Relaxed structures: AlB3As4

Biaxial strain was applied to AlB3As4 in the (001) plane. Positive strain is tensile. The atoms and the rest of the lattice relaxed, so that the only stress is the imposed one.

AlB3As4 (P-43m), -1.5% biaxial strain in the (001) plane, relaxed in PBEsol (GPAW):
{"group": "P-42m", "cell": {"a": 4.951, "c": 5.079}, "sites": [["Al", "1a", 0, 0, 0], ["As", "4n", 0.2667, 0.2667, 0.2676], ["B", "1d", 0.5, 0.5, 0], ["B", "2f", 0, 0.5, 0.5]]}

AlB3As4 (P-43m), -3% biaxial strain in the (001) plane, relaxed in PBEsol (GPAW):
{"group": "P-42m", "cell": {"a": 4.876, "c": 5.131}, "sites": [["Al", "1a", 0, 0, 0], ["As", "4n", 0.2666, 0.2666, 0.2684], ["B", "1d", 0.5, 0.5, 0], ["B", "2f", 0, 0.5, 0.5]]}

AlB3As4 (P-43m), -4.5% biaxial strain in the (001) plane, relaxed in PBEsol (GPAW):
{"group": "P-42m", "cell": {"a": 4.8, "c": 5.183}, "sites": [["Al", "1a", 0, 0, 0], ["As", "4n", 0.2664, 0.2664, 0.2691], ["B", "1d", 0.5, 0.5, 0], ["B", "2f", 0, 0.5, 0.5]]}

AlB3As4 (P-43m), -4.5% biaxial strain in the (001) plane, other dimensions held, relaxed in PBEsol (GPAW):
{"group": "P-42m", "cell": {"a": 4.8, "c": 5.026}, "sites": [["Al", "1a", 0, 0, 0], ["As", "4n", 0.2671, 0.2671, 0.2686], ["B", "1d", 0.5, 0.5, 0], ["B", "2f", 0, 0.5, 0.5]]}
